Crystal record: NaRuFeP2 (C2)

NaRuFeP2 was modelled from SrRuFeP2 (I-4m2) by replacing Sr by Na, then rearranging the Fe and Ru atoms into a pattern of space group C2.

Method
We optimised the atoms and lattice with plane-wave r2SCAN in VASP, keeping the symmetry. For comparison we relaxed it with PBEsol (VASP) and the machine-learned potential PET-OMat-S.

Computing times, on virtual CPUs of a shared AMD EPYC server
Method | k-points | One run
r2SCAN (VASP) | 7×7×7 | not given
r2SCAN (GPAW) | 7×7×7 | 24 min on 8 CPUs
PBEsol (VASP) | 7×7×7 | not given
v2-sregTM (VASP) | 7×7×7 | not given
LAK (VASP) | 7×7×7 | not given
PET-OMat-S | n/a | under 1 s on 1 CPU
PBEsol+DMFT (w2dynamics) | 8×8×8 | not given
One run is the wall time to compute the 15-atom cell from scratch, at fixed geometry with those k-points, plus any analysis of its bands, orbitals and charges, which differs between methods. DMFT's k-points and times are for primitive cells, which can have fewer atoms, and one run covers its bands and all the iterations of its loop.

The properties listed below are for a state with no moment on Fe. The formation energy's elemental references include orthorhombic P. The density of states is a broadened average over interpolated bands, and can be 20% or more from the value at the Fermi level itself.

Properties
Formation energy (eV/atom): r2SCAN gives −0.530, PBEsol gives −0.587, PET-OMat-S gives −0.560
Volume per atom (Å³): r2SCAN gives 14.47, PBEsol gives 14.29, PET-OMat-S gives 14.73
Bulk modulus (GPa): PET-OMat-S gives 96
Density of states within 0.4 eV of E_F (states/eV per atom): r2SCAN gives 0.50, PBEsol gives 0.53

It has no band gap in r2SCAN, and the states at the Fermi level are mainly Fe d and Ru d. The hybrid HSE06 in the program VASP has no result, as it failed a test of convergence. Dynamical mean-field theory (PBEsol+DMFT in w2dynamics; U = 6.6 eV and J = 0.82 eV on Fe d; U = 4.7 eV and J = 0.62 eV on Ru d; a static U of 2 eV on P p) describes the paramagnet at 600 K. Such results depend on U and J, and some true Mott insulators stay metals. The paramagnet is a Fermi liquid. It has a mass enhancement of 1.3 and no large unscreened d moment.

Stability
At 0 K, PET-OMat-S finds no imaginary vibration in a supercell of 60 atoms.

Structure
The crystal is monoclinic (C2). Its primitive cell in POSCAR format:
NaRuFeP2
1.0
-1.9545 -1.9545 -4.7413
1.9563 1.9563 -4.7428
3.896 -7.8068 0.0008
P Fe Ru Na
6 3 3 3
Direct
0.6262 0.6381 0.0125
0.9614 0.3053 0.3271
0.3082 0.9532 0.6606
0.7115 0.0218 0.3271
0.0312 0.7074 0.6606
0.3613 0.3743 0.0125
0.4157 0.0843 0.1685
0.7524 0.7476 0.4952
0.9154 0.5846 0.1692
0.082 0.418 0.8361
0.2525 0.2475 0.495
0.5819 0.9181 0.8362
0.9984 0.0016 0.0031
0.3338 0.6662 0.3324
0.668 0.332 0.6639